Relaxed structures: PbSi4O9

In PbSi4O9, every Pb atom was replaced by Sr, Sn or Ba. Each began in the structure of PbSi4O9, and the atoms and the lattice relaxed within its symmetry.

PbSi4O9 (C2), relaxed in vdW-DF2 (SIESTA):
{"group": "C2", "cell": {"a": 7.211, "b": 11.407, "c": 4.434, "beta": 113.88}, "sites": [["O", "2a", 0, 0.2482, 0], ["O", "4c", 0.1126, 0.8091, 0.8396], ["O", "4c", 0.1177, 0.5772, 0.8449], ["O", "4c", 0.1818, 0.42, 0.4618], ["O", "4c", 0.2288, 0.6906, 0.3882], ["Pb", "2a", 0, 0.0054, 0], ["Si", "2a", 0, 0.6905, 0], ["Si", "2b", 0, 0.5036, 0.5], ["Si", "4c", 0.2151, 0.2885, 0.316]]}

SrSi4O9 (C2), relaxed in vdW-DF2 (SIESTA):
{"group": "C2", "cell": {"a": 7.136, "b": 11.281, "c": 4.453, "beta": 114.34}, "sites": [["O", "2a", 0, 0.245, 0], ["O", "4c", 0.111, 0.8102, 0.8394], ["O", "4c", 0.1215, 0.5764, 0.8482], ["O", "4c", 0.186, 0.4208, 0.4659], ["O", "4c", 0.2319, 0.6883, 0.3911], ["Si", "2a", 0, 0.6907, 0], ["Si", "2b", 0, 0.5038, 0.5], ["Si", "4c", 0.2174, 0.2886, 0.3168], ["Sr", "2a", 0, 0.0106, 0]]}

SnSi4O9 (C2), relaxed in vdW-DF2 (SIESTA):
{"group": "C2", "cell": {"a": 7.212, "b": 11.354, "c": 4.44, "beta": 114.02}, "sites": [["O", "2a", 0, 0.2488, 0], ["O", "4c", 0.1133, 0.8118, 0.8415], ["O", "4c", 0.119, 0.5778, 0.8464], ["O", "4c", 0.1828, 0.4206, 0.4656], ["O", "4c", 0.2256, 0.6915, 0.3874], ["Si", "2a", 0, 0.6894, 0], ["Si", "2b", 0, 0.5049, 0.5], ["Si", "4c", 0.2141, 0.2889, 0.3148], ["Sn", "2a", 0, 0.9945, 0]]}

BaSi4O9 (C2), relaxed in vdW-DF2 (SIESTA):
{"group": "C2", "cell": {"a": 7.236, "b": 11.57, "c": 4.402, "beta": 112.99}, "sites": [["Ba", "2a", 0, 0.0144, 0], ["O", "2a", 0, 0.2518, 0], ["O", "4c", 0.1115, 0.805, 0.8362], ["O", "4c", 0.1125, 0.5771, 0.8397], ["O", "4c", 0.1813, 0.4192, 0.4603], ["O", "4c", 0.2344, 0.6903, 0.3891], ["Si", "2a", 0, 0.6904, 0], ["Si", "2b", 0, 0.5021, 0.5], ["Si", "4c", 0.2146, 0.2884, 0.3174]]}

BaSi4O9 (C2), held on the lattice of PbSi4O9, relaxed in r2SCAN (our DFT code):
{"group": "C2", "cell": {"a": 7.053, "b": 11.111, "c": 4.353, "beta": 114.08}, "sites": [["Ba", "2a", 0, 0.0156, 0], ["O", "2a", 0, 0.2541, 0], ["O", "4c", 0.1106, 0.8051, 0.8372], ["O", "4c", 0.1129, 0.5767, 0.8434], ["O", "4c", 0.1821, 0.419, 0.4646], ["O", "4c", 0.232, 0.6889, 0.39], ["Si", "2a", 0, 0.6898, 0], ["Si", "2b", 0, 0.5025, 0.5], ["Si", "4c", 0.2179, 0.2887, 0.3184]]}

BaSi4O9 (C2), held on the lattice of PbSi4O9, relaxed in vdW-DF2 (SIESTA):
{"group": "C2", "cell": {"a": 7.211, "b": 11.407, "c": 4.434, "beta": 113.88}, "sites": [["Ba", "2a", 0, 0.0152, 0], ["O", "2a", 0, 0.2524, 0], ["O", "4c", 0.1108, 0.8057, 0.8359], ["O", "4c", 0.1135, 0.5764, 0.8426], ["O", "4c", 0.1831, 0.4198, 0.4629], ["O", "4c", 0.2347, 0.689, 0.3909], ["Si", "2a", 0, 0.6897, 0], ["Si", "2b", 0, 0.5021, 0.5], ["Si", "4c", 0.2168, 0.2887, 0.3181]]}
